Computed properties of NaLa2TaS4O2 (P1)

NaLa2TaS4O2 was modelled from NaLa2TaO6 (R3) by replacing 66.7% of the O by S in an ordered pattern.

Our DFT code relaxed the cell in r2SCAN, with our DFT code's soft PAW datasets, plane waves to 500 eV, Gaussian smearing of 0.02 eV. That geometry also served for the hybrid HSE06 (our DFT code).

Computing times, on virtual CPUs of a shared AMD EPYC server
Method | k-points | One run
r2SCAN (our DFT code) | 6×6×6 | 3.2 min on 1 CPU
MN15-L (VASP) | 6×6×6 | not given
r2SCAN+D3(BJ)-ATM (our DFT code) | 6×6×6 | 2.5 min on 1 CPU
HSE06 (our DFT code) | 3×3×3 | 88 s on 1 CPU
Hartree-Fock+SOC (our DFT code) | 3×3×3 | 24 min on 2 CPUs
One run is the wall time to compute the 10-atom cell from scratch, at fixed geometry with those k-points, plus any analysis of its bands, orbitals and charges, which differs between methods.

An atom moved by 1.0 Å as the cell relaxed, so its bonds may not be those that it was built with. The cell's proportions changed by 27% as it relaxed. The formation energy's elemental references include the S8 molecule. A static permittivity above about 25 can be sensitive to the pseudopotential for Ta. Programs then differ by 10 to 40%, and two that agree can share an error.

The crystal is triclinic (P1). Its primitive cell in JSON:
{"lattice_angstrom": [[3.8569, 1.6729, 5.2113], [-3.1548, 1.2901, 4.9186], [0.022, -4.4533, 5.5827]], "species": ["S", "S", "S", "S", "O", "O", "Na", "La", "La", "Ta"], "fractional": [[0.1582, 0.7485, 0.3439], [0.7003, 0.4118, 0.1378], [0.2689, 0.5549, 0.854], [0.8139, 0.2233, 0.6448], [0.3802, 0.1601, 0.6212], [0.5818, 0.8123, 0.3785], [0.0442, 0.0351, 0.9505], [0.6866, 0.7792, 0.6729], [0.285, 0.196, 0.3125], [0.489, 0.4866, 0.4917]]}

Property | Method and value
Band gap (eV) | r2SCAN gives 1.89, HSE06 gives 2.46
Formation energy (eV/atom) | r2SCAN gives −2.388
Volume per atom (Å³) | r2SCAN gives 21.50
Mean static permittivity | r2SCAN gives 25.5

In r2SCAN the valence edge is mainly S p; the conduction edge is mainly Ta d. Hartree-Fock typically makes a semiconductor's gap 5.9 eV too wide. Hartree-Fock+SOC in our DFT code disagrees on the band gap, giving 8.78 eV.

At 0 K, r2SCAN finds no imaginary vibration at the zone centre. The machine-learned potential MACE-MPA-0+D3(BJ) relaxes the crystal into a higher symmetry, or very nearly so.